Relaxed structures: ScIn3

One point defect at a time was put into ScIn3: Sc vacancy; O interstitial. The perfect cell has 32 atoms. Its lattice was held, and the atoms relaxed.

A neutral Sc vacancy in ScIn3 (Pm-3m), 32-atom cell, relaxed in PBEsol (VASP):
{"group": "Pm-3m", "cell": {"a": 8.907}, "sites": [["In", "12i", 0, 0.245, 0.245], ["In", "12j", 0.2492, 0.2492, 0.5], ["Sc", "1b", 0.5, 0.5, 0.5], ["Sc", "3c", 0, 0.5, 0.5], ["Sc", "3d", 0, 0, 0.5]]}

A neutral O interstitial in ScIn3 (Pm-3m), 32-atom cell, relaxed in PBEsol (VASP):
{"group": "P4/mmm", "cell": {"a": 8.907, "c": 8.907}, "sites": [["In", "4l", 0, 0.2732, 0], ["In", "4m", 0, 0.2468, 0.5], ["In", "4n", 0.257, 0.5, 0], ["In", "4o", 0.2493, 0.5, 0.5], ["In", "8r", 0.2492, 0.2492, 0.2487], ["O", "1a", 0, 0, 0], ["Sc", "2g", 0, 0, 0.2386], ["Sc", "2h", 0.5, 0.5, 0.2542], ["Sc", "4i", 0, 0.5, 0.2552]]}
